WMoS2Te2 (Cm)

The starting structure is that of WS2 (R3m), with half of the S replaced by Te and half of the W replaced by Mo in one ordered arrangement.

We optimised the atoms and lattice with plane-wave PBE+D3(BJ) in GPAW, keeping the symmetry. We then ran the hybrid HSE06 (VASP) on the result. For comparison we relaxed it with the machine-learned potential PET-OMAD-S+D3(BJ).

Computing times, on virtual CPUs of a shared server
Method | k-points | One run
PBE+D3(BJ) (GPAW) | 7×4×7 | 3 min on 2 CPUs
LAK (VASP) | 7×4×7 | not given
HSE06 (VASP) | 4×2×4 | not given
PET-OMAD-S+D3(BJ) | n/a | under 1 s on 1 CPU
One run is the wall time to compute the 6-atom cell from scratch, at fixed geometry with those k-points, plus any analysis of its bands, orbitals and charges, which differs between methods.

The HSE06 k-mesh misses a band edge, which was reached by a step of 0.27 eV along the PBE+D3(BJ) bands. Spin-orbit coupling is left out of the properties listed below, though the crystal holds Te and W. The formation energy's elemental references include the S8 molecule.

The crystal is monoclinic (Cm). Its primitive cell in fractional coordinates:
a, b, c = 3.323, 5.757, 6.674 Å; α, β, γ = 98.29°, 104.41°, 90°
S 0.872 0.2902 0.7441
S 0.3721 0.791 0.7443
Mo 0.4882 0.4949 0.9764
Te 0.1376 0.3798 0.2751
Te 0.637 0.8784 0.274
W 0.987 0.997 0.974

Band gap (eV): PBE+D3(BJ) gives 0.45, HSE06 gives 0.90
Formation energy (eV/atom): PBE+D3(BJ) gives −0.540, PET-OMAD-S+D3(BJ) gives −0.567
Volume per atom (Å³): PBE+D3(BJ) gives 20.38, PET-OMAD-S+D3(BJ) gives 19.29
Bulk modulus (GPa): PET-OMAD-S+D3(BJ) gives 89
Harmonic-mean hole mass (m_e): PBE+D3(BJ) gives 0.87

In PBE+D3(BJ) the gap is indirect; the valence edge is mainly Mo d and W d; the conduction edge is mainly Mo d and W d.

At 0 K, PBE+D3(BJ) in the program VASP finds no imaginary vibration at the zone centre.